Relaxed structures: Zr2NbN3

In Zr2NbN3, one N atom in 12 (next to 6 Zr) was replaced by B, C or O. All runs used one cell of 24 atoms, in which the atoms and the lattice relaxed.

Zr2NbN3 (P-3m1), relaxed in LAK (VASP):
{"group": "P-3m1", "cell": {"a": 3.233, "c": 7.9}, "sites": [["N", "1b", 0, 0, 0.5], ["N", "2d", "1/3", "2/3", 0.8377], ["Nb", "1a", 0, 0, 0], ["Zr", "2d", "1/3", "2/3", 0.3272]]}

B substituting for N (next to 6 Zr) in Zr2NbN3 (P-3m1), 1 in 12, relaxed in PBEsol (VASP):
{"group": "P-3m1", "cell": {"a": 6.399, "c": 7.792}, "sites": [["B", "1b", 0, 0, 0.5], ["N", "2d", "1/3", "2/3", 0.8452], ["N", "3f", 0, 0.5, 0.5], ["N", "6i", 0.1672, 0.3344, 0.1587], ["Nb", "1a", 0, 0, 0], ["Nb", "3e", 0, 0.5, 0], ["Zr", "2d", "1/3", "2/3", 0.3277], ["Zr", "6i", 0.1674, 0.3348, 0.6738]]}

C substituting for N (next to 6 Zr) in Zr2NbN3 (P-3m1), 1 in 12, relaxed in PBEsol (VASP):
{"group": "P-3m1", "cell": {"a": 6.37, "c": 7.789}, "sites": [["C", "1b", 0, 0, 0.5], ["N", "2d", "1/3", "2/3", 0.8421], ["N", "3f", 0, 0.5, 0.5], ["N", "6i", 0.1668, 0.3337, 0.1591], ["Nb", "1a", 0, 0, 0], ["Nb", "3e", 0, 0.5, 0], ["Zr", "2d", "1/3", "2/3", 0.3276], ["Zr", "6i", 0.166, 0.332, 0.6719]]}

O substituting for N (next to 6 Zr) in Zr2NbN3 (P-3m1), 1 in 12, relaxed in PBEsol (VASP):
{"group": "P-3m1", "cell": {"a": 6.36, "c": 7.769}, "sites": [["N", "2d", "1/3", "2/3", 0.8442], ["N", "3f", 0, 0.5, 0.5], ["N", "6i", 0.1661, 0.3322, 0.161], ["Nb", "1a", 0, 0, 0], ["Nb", "3e", 0, 0.5, 0], ["O", "1b", 0, 0, 0.5], ["Zr", "2d", "1/3", "2/3", 0.3287], ["Zr", "6i", 0.1715, 0.343, 0.6751]]}

O substituting for N (next to 6 Zr) in Zr2NbN3 (P-3m1), 1 in 12, relaxed in LAK (VASP):
{"group": "P-3m1", "cell": {"a": 6.479, "c": 7.885}, "sites": [["N", "2d", "1/3", "2/3", 0.8449], ["N", "3f", 0, 0.5, 0.5], ["N", "6i", 0.1646, 0.3293, 0.1651], ["Nb", "1a", 0, 0, 0], ["Nb", "3e", 0, 0.5, 0], ["O", "1b", 0, 0, 0.5], ["Zr", "2d", "1/3", "2/3", 0.326], ["Zr", "6i", 0.1737, 0.3474, 0.6759]]}
